Computed properties of ZrAuCu (P-6m2)

The starting structure is a calculated one from the Alexandria database (agm003158904).

Our DFT code relaxed the cell in r2SCAN, with our DFT code's soft PAW datasets, plane waves to 500 eV, Gaussian smearing of 0.1 eV. A copy was also relaxed with PBEsol (our DFT code).

Computing times, on virtual CPUs of a shared AMD EPYC server
Method | k-points | One run
r2SCAN (our DFT code) | 10×10×14 | 43 s on 1 CPU
PBEsol (our DFT code) | 10×10×14 | 27 s on 1 CPU
MS-PBEl (VASP) | 10×10×14 | not given
r2SCAN+rVV10 (our DFT code) | 10×10×14 | 30 s on 1 CPU
HSE06 (our DFT code) | 8×8×11 | 40 s on 4 CPUs
RPA@r2SCAN (VASP) | n/a | not given
One run is the wall time to compute the 3-atom cell from scratch, at fixed geometry with those k-points, plus any analysis of its bands, orbitals and charges, which differs between methods. The RPA's time for a cell covers about twenty starts of its program, on the primitive cell and several k-meshes, which count as one run.

The plasma energy is the unscreened one, from the bands' slopes on the Fermi surface, which was sampled on a fine grid of its own, and not on the k-mesh. It is not the plasmon's energy, which is shifted by transitions between bands. Among metals that have been measured, Drude fits to optical data mostly come within 10% of such values for simple and noble metals. They are up to about 40% lower for transition metals and their compounds, and lower still for strongly correlated ones. The mean over directions is a root mean square. Spin-orbit coupling can matter with Au: in tests on metals with 5d elements, it lowered the plasma energy by 5% typically and 17% at most. The resistivity is only the part that phonons cause in a perfect, ordered crystal, by the Boltzmann equation with harmonic phonons and no thermal expansion. In tests, half of 74 compounds measured 1.1 to 2 times r2SCAN's value, or 1.2 to 2.1 times PBEsol's, in part from their defects. A quarter measured more, carbides often several times as much, and a few about a third less than was computed. Spin-orbit coupling is left out, and can matter with Au: in tests with Ta, W, Re, Ir and Pt, leaving it out put the resistivity 4 to 36% low. The mean over directions is the inverse of the mean conductivity, and is near a polycrystal's value.

The crystal is hexagonal, P-6m2 (No. 187), with a = 4.472 Å, c = 2.934 Å. Its sites are Cu 1d (1/3, 2/3, 1/2); Zr 1a (0, 0, 0); Au 1f (2/3, 1/3, 1/2).

Property | Method and value
Formation energy (eV/atom) | r2SCAN gives −0.397, PBEsol gives −0.414
Volume per atom (Å³) | r2SCAN gives 16.94, PBEsol gives 16.46
Resistivity from phonons at 300 K (mean over directions), in μΩ cm | r2SCAN gives 31.4, PBEsol gives 22.6
Drude plasma energy (mean over directions), in eV | r2SCAN gives 4.87, PBEsol gives 5.13

It has no band gap in r2SCAN. It has none in HSE06 either.

At 0 K, r2SCAN finds no imaginary vibration in a supercell of 192 atoms. The RPA's numerical error is about 5 meV per atom in a crystal with a clear gap and 15 in one without, or at times three times that, so it doesn't resolve smaller differences. In RPA@r2SCAN (VASP), at the r2SCAN geometry, this crystal's formation energy from the elements is −0.373 eV/atom.